Relaxed structures: In5Ga3Te8

Biaxial strain was applied to In5Ga3Te8 in the (100) plane. Positive strain is tensile. Indices refer to the conventional cell of the ordered crystal (C2). On the tetragonal axes of the simpler crystal in which Ga and In aren't told apart, (100) is of the type {110}. The atoms and the rest of the lattice relaxed, so that the only stress is the imposed one.

In5Ga3Te8 (C2), -0.8% biaxial strain in the (100) plane, relaxed in PBEsol (GPAW):
{"group": "C2", "cell": {"a": 11.612, "b": 6.905, "c": 11.57, "beta": 90.05}, "sites": [["Ga", "2a", 0, 0.5276, 0], ["Ga", "4c", 0.2486, 0.3968, 0.2537], ["In", "2a", 0, 0.0274, 0], ["In", "2b", 0, 0.0175, 0.5], ["In", "2b", 0, 0.5168, 0.5], ["In", "4c", 0.2477, 0.9657, 0.2471], ["Te", "4c", 0.0057, 0.7623, 0.1831], ["Te", "4c", 0.0075, 0.2689, 0.692], ["Te", "4c", 0.1828, 0.2947, 0.9977], ["Te", "4c", 0.1907, 0.767, 0.4901]]}

In5Ga3Te8 (C2), +0.8% biaxial strain in the (100) plane, relaxed in PBEsol (GPAW):
{"group": "C2", "cell": {"a": 11.525, "b": 7.016, "c": 11.756, "beta": 90.53}, "sites": [["Ga", "2a", 0, 0.53, 0], ["Ga", "4c", 0.2492, 0.3868, 0.2535], ["In", "2a", 0, 0.0291, 0], ["In", "2b", 0, 0.0203, 0.5], ["In", "2b", 0, 0.5186, 0.5], ["In", "4c", 0.2479, 0.9621, 0.247], ["Te", "4c", 0.0068, 0.764, 0.1796], ["Te", "4c", 0.0083, 0.2707, 0.6885], ["Te", "4c", 0.1824, 0.2974, 0.9975], ["Te", "4c", 0.1901, 0.77, 0.4904]]}

In5Ga3Te8 (C2), +1.6% biaxial strain in the (100) plane, relaxed in PBEsol (GPAW):
{"group": "C2", "cell": {"a": 11.485, "b": 7.072, "c": 11.85, "beta": 90.79}, "sites": [["Ga", "2a", 0, 0.5311, 0], ["Ga", "4c", 0.2495, 0.3817, 0.2532], ["In", "2a", 0, 0.03, 0], ["In", "2b", 0, 0.0217, 0.5], ["In", "2b", 0, 0.5196, 0.5], ["In", "4c", 0.2481, 0.9605, 0.247], ["Te", "4c", 0.0074, 0.7648, 0.1778], ["Te", "4c", 0.0087, 0.2716, 0.6867], ["Te", "4c", 0.1821, 0.2987, 0.9973], ["Te", "4c", 0.1898, 0.7715, 0.4905]]}

In5Ga3Te8 (C2), +1.6% biaxial strain in the (100) plane, other dimensions held, relaxed in PBEsol (GPAW):
{"group": "C2", "cell": {"a": 11.568, "b": 7.072, "c": 11.85, "beta": 90.29}, "sites": [["Ga", "2a", 0, 0.5315, 0], ["Ga", "4c", 0.2493, 0.3798, 0.2532], ["In", "2a", 0, 0.0306, 0], ["In", "2b", 0, 0.0223, 0.5], ["In", "2b", 0, 0.5206, 0.5], ["In", "4c", 0.2481, 0.9585, 0.247], ["Te", "4c", 0.0069, 0.7656, 0.1777], ["Te", "4c", 0.0083, 0.2726, 0.6865], ["Te", "4c", 0.1811, 0.2989, 0.9972], ["Te", "4c", 0.1889, 0.7721, 0.4904]]}
